Tetragonal WGa3 from first principles

This crystal was built from NbGa3 (I4/mmm) by replacing Nb by W.

The geometry is from PBEsol (GPAW, 550 eV cutoff) under symmetry constraints. Values from the machine-learned potential PET-MAD-S 1.6 and PW91 (VASP) follow a separate relaxation.

Computing times, on virtual CPUs of a shared server
Method | k-points | One run
PBEsol (GPAW) | 11×11×11 | 80 s on 2 CPUs
PW91 (VASP) | 11×11×11 | not given
MS2 (GPAW) | 11×11×11 | 4.2 min on 2 CPUs
PET-MAD-S 1.6 | n/a | under 1 s on 1 CPU
One run is the wall time to compute the 4-atom cell from scratch, at fixed geometry with those k-points, plus any analysis of its bands, orbitals and charges, which differs between methods.

A machine-learned potential finds that this structure, once disturbed, distorts and gains at least 21 meV per atom. The density of states is a broadened average over interpolated bands, and can be 20% or more from the value at the Fermi level itself. The Fermi velocity is from interpolated bands, which at times puts it 10 to 20% too low.

data_WGa3
_symmetry_space_group_name_H-M 'I4/mmm'
_symmetry_Int_Tables_number 139
_cell_length_a 3.798
_cell_length_b 3.798
_cell_length_c 8.361
_cell_angle_alpha 90
_cell_angle_beta 90
_cell_angle_gamma 90
loop_
_atom_site_label
_atom_site_fract_x
_atom_site_fract_y
_atom_site_fract_z
Ga1 0 0 0.5
Ga2 0 0.5 0.25
W1 0 0 0

At 0 K, PBEsol finds it unstable against strain, though PW91 finds no imaginary vibration at the zone centre. In PBEsol it is unstable against its elements.

Formation energy (eV/atom): PBEsol gives 0.104, PET-MAD-S 1.6 gives 0.129, PW91 gives 0.175
Volume per atom (Å³): PBEsol gives 15.08, PET-MAD-S 1.6 gives 14.92, PW91 gives 15.61
Density of states at E_F (states/eV per atom): PBEsol gives 0.73, PW91 gives 0.75
Highest phonon at Γ (cm⁻¹): PBEsol gives 214, PET-MAD-S 1.6 gives 213, PW91 gives 196
Mean Fermi velocity (10⁵ m/s): PBEsol gives 3.5, PW91 gives 3.4

It has no band gap in PBEsol, and the states at the Fermi level are mainly W d.